CrMn2AuN (P4/mmm)

The starting structure is a calculated one from the Alexandria database (agm001642368).

PBEsol: plane-wave DFT (VASP), gave the structure
PET-OMat-S: machine-learned potential, relaxed for itself
r2SCAN: meta-GGA DFT (VASP), relaxed for itself

Computing times, on virtual CPUs of a shared Intel Xeon server
Method | k-points | One run
PBEsol (VASP) | 10×10×11 | 2.5 min on 2 CPUs
r2SCAN (VASP) | 10×10×11 | 3.1 min on 8 CPUs
MVS (VASP) | 10×10×11 | 5 min on 4 CPUs
PET-OMat-S | n/a | under 1 s on 1 CPU
One run is the wall time to compute the 5-atom cell from scratch, at fixed geometry with those k-points, plus any analysis of its bands, orbitals and charges, which differs between methods.

The formation energy's elemental references include antiferromagnetic fcc Mn. The density of states is a broadened average over interpolated bands, and can be 20% or more from the value at the Fermi level itself. The spins were started parallel, and another order may lie lower.

Property | Method and value
Formation energy (eV/atom) | PBEsol gives −0.212, PET-OMat-S gives −0.253
Spin moment per atom (μB) | PBEsol gives 1.49, r2SCAN gives 2.08
Volume per atom (Å³) | PBEsol gives 11.85, PET-OMat-S gives 12.50
Bulk modulus (GPa) | PET-OMat-S gives 136
Density of states at E_F (states/eV per atom) | PBEsol gives 1.01, r2SCAN gives 0.50

It has no band gap in PBEsol, and the states at the Fermi level are mainly Cr d and Mn d. In Quantum ESPRESSO, PBEsol gives a density of states at E_F of 0.92 states/eV per atom. AM05 in the program Quantum ESPRESSO has no result, as it failed a test of convergence. The hybrid HSE06 in the program VASP has no result, as it failed a test of convergence.

At 0 K, PET-OMat-S finds no imaginary vibration in a supercell of 40 atoms.

The crystal is tetragonal (P4/mmm). Its primitive cell in JSON:
{"lattice_angstrom": [[3.9606, 0.0, 0.0], [0.0, 3.9606, 0.0], [0.0, 0.0, 3.7764]], "species": ["N", "Cr", "Mn", "Mn", "Au"], "fractional": [[0.0, 0.0, 0.5], [0.0, 0.0, 0.0], [0.0, 0.5, 0.5], [0.5, 0.0, 0.5], [0.5, 0.5, 0.0]]}